Crystal record: Sc2TaNbO8 (Cmmm)

Sc2TaNbO8 was derived from ScNbO4 (P2/m; itself made from CrO2 by substitution) by making a 1 + 1 superlattice of Nb and Ta (001) planes ({001} on the underlying tetragonal axes).

Method
The geometry is from PBE (420 eV cutoff) under symmetry constraints. Single-point runs followed with the hybrid PBE0. Values from the machine-learned potential SevenNet-l3i5+D3(BJ) follow a separate relaxation.

Computing times, on virtual CPUs of a shared Intel Xeon (Granite Rapids) server
Method | k-points | One run
PBE | 5×5×4 | 30 s on 1 CPU
r2SCAN | 5×5×4 | 29 s on 1 CPU
PBE0 | 3×3×2 | 66 s on 1 CPU
SevenNet-l3i5+D3(BJ) | n/a | 1 s on 1 CPU
One run is the wall time to compute the 12-atom cell from scratch, at fixed geometry with those k-points, plus any analysis of its bands, orbitals and charges, which differs between methods.

The PBE0 k-mesh misses a band edge, which was reached by a step of 0.25 eV along the PBE bands.

Structure
data_Sc2TaNbO8
_symmetry_space_group_name_H-M 'Cmmm'
_symmetry_Int_Tables_number 65
_cell_length_a 6.704
_cell_length_b 6.925
_cell_length_c 6.268
_cell_angle_alpha 90
_cell_angle_beta 90
_cell_angle_gamma 90
loop_
_atom_site_label
_atom_site_fract_x
_atom_site_fract_y
_atom_site_fract_z
O1 0 0.1862 0.2493
O2 0.2943 0 0
O3 0.2931 0 0.5
Sc1 0 0.5 0.2495
Ta1 0 0 0
Nb1 0 0 0.5

Sc has 6 O at 2.09 to 2.17 Å; Ta has 6 O at 1.97 to 2.03 Å; Nb has 6 O at 1.97 to 2.03 Å.

Properties
Property | PBE | PBE0 | SevenNet-l3i5+D3(BJ)
Band gap (eV) | 2.26 | 4.50 | n/a
Formation energy (eV/atom) | −3.082 | n/a | −3.091
Volume per atom (Å³) | 12.13 | n/a | 12.05
Bulk modulus (GPa) | 185 | n/a | 199
Harmonic-mean hole mass (m_e) | 2.17 | n/a | n/a

In PBE the gap is nearly direct in this ordered cell; the valence edge is mainly O p.

Stability
At 0 K, PBE finds it unstable, with imaginary vibration at the zone centre (down to 103i cm⁻¹).